Computed properties of HfGeSi2O8 (P3m1)

HfGeSi2O8 was built from SnGeSi2O8 (P3m1; itself made from SiO2 by substitution) by replacing Sn by Hf.

How was it computed?
We optimised the atoms and lattice with plane-wave PBEsol in VASP, keeping the symmetry. We then ran the hybrid PBE0@PBE (GPAW) on the result. For comparison we relaxed it with the machine-learned potential MACE-MPA-0.

Computing times, on virtual CPUs of a shared server
Method | k-points | One run
PBEsol (VASP) | 5×5×3 | not given
PBE0@PBE (GPAW) | 3×3×2 | 2.2 min on 4 CPUs
MACE-MPA-0 | n/a | under 1 s on 1 CPU
One run is the wall time to compute the 12-atom cell from scratch, at fixed geometry with those k-points, plus any analysis of its bands, orbitals and charges, which differs between methods.

A machine-learned potential finds that this structure, once disturbed, distorts and gains at least 23 meV per atom.

Where are the atoms?
data_HfGeSi2O8
_symmetry_space_group_name_H-M 'P3m1'
_symmetry_Int_Tables_number 156
_cell_length_a 5.569
_cell_length_b 5.569
_cell_length_c 9.308
_cell_angle_alpha 90
_cell_angle_beta 90
_cell_angle_gamma 120
loop_
_atom_site_label
_atom_site_fract_x
_atom_site_fract_y
_atom_site_fract_z
O1 0.1553 0.3106 0.0218
O2 0.1608 0.3216 0.4853
O3 0.3333 0.6667 0.7275
O4 0 0 0.2577
Si1 0 0 0.4311
Si2 0 0 0.0849
Ge1 0.3333 0.6667 0.5417
Hf1 0.3333 0.6667 0.9359

What is known of its stability?
At 0 K, MACE-MPA-0 finds it unstable, with imaginary vibration at the zone centre (down to 143i cm⁻¹).

What does the calculation predict?
Band gap (eV): PBEsol gives 4.09, PBE0@PBE gives 6.68
Formation energy (eV/atom): PBEsol gives −2.655, MACE-MPA-0 gives −2.746
Volume per atom (Å³): PBEsol gives 20.84, MACE-MPA-0 gives 21.23
Harmonic-mean electron mass (m_e): PBEsol gives 0.636
Harmonic-mean hole mass (m_e): PBEsol gives 1.74

In PBEsol the gap is direct; the valence edge is mainly O p; the conduction edge is mainly O s and Ge s.